Relaxed structures: LiLa4CuO8

In LiLa4CuO8, every Cu atom was replaced by Ag or Au. Each began in the structure of LiLa4CuO8, and the atoms and the lattice relaxed within its symmetry.

LiLa4CuO8 (Cmmm), relaxed in vdW-DF-cx (SIESTA):
{"group": "Cmmm", "cell": {"a": 5.263, "b": 13.12, "c": 5.256}, "sites": [["Cu", "2a", 0, 0, 0], ["La", "4i", 0, 0.3625, 0], ["La", "4j", 0, 0.139, 0.5], ["Li", "2c", 0, 0.5, 0.5], ["O", "4i", 0, 0.184, 0], ["O", "4j", 0, 0.3227, 0.5], ["O", "8o", 0.2444, 0, 0.2463]]}

LiLa4AgO8 (Cmmm), unstable to distortion according to a learned potential, relaxed in vdW-DF-cx (SIESTA):
{"group": "Cmmm", "cell": {"a": 5.402, "b": 13.132, "c": 5.396}, "sites": [["Ag", "2a", 0, 0, 0], ["La", "4i", 0, 0.3626, 0], ["La", "4j", 0, 0.1406, 0.5], ["Li", "2c", 0, 0.5, 0.5], ["O", "4i", 0, 0.1889, 0], ["O", "4j", 0, 0.3188, 0.5], ["O", "8o", 0.2446, 0.5, 0.2577]]}

LiLa4AuO8 (Cmmm), unstable to distortion according to a learned potential, relaxed in LDA (VASP):
{"group": "Cmmm", "cell": {"a": 5.307, "b": 13.154, "c": 5.308}, "sites": [["Au", "2a", 0, 0, 0], ["La", "4i", 0, 0.3627, 0], ["La", "4j", 0, 0.1415, 0.5], ["Li", "2c", 0, 0.5, 0.5], ["O", "4i", 0, 0.1935, 0], ["O", "4j", 0, 0.3175, 0.5], ["O", "8o", 0.2441, 0.5, 0.2595]]}

LiLa4AuO8 (Cmmm), unstable to distortion according to a learned potential, relaxed in vdW-DF-cx (SIESTA):
{"group": "Cmmm", "cell": {"a": 5.409, "b": 13.273, "c": 5.403}, "sites": [["Au", "2a", 0, 0, 0], ["La", "4i", 0, 0.3627, 0], ["La", "4j", 0, 0.1418, 0.5], ["Li", "2c", 0, 0.5, 0.5], ["O", "4i", 0, 0.1933, 0], ["O", "4j", 0, 0.3182, 0.5], ["O", "8o", 0.2441, 0.5, 0.2594]]}
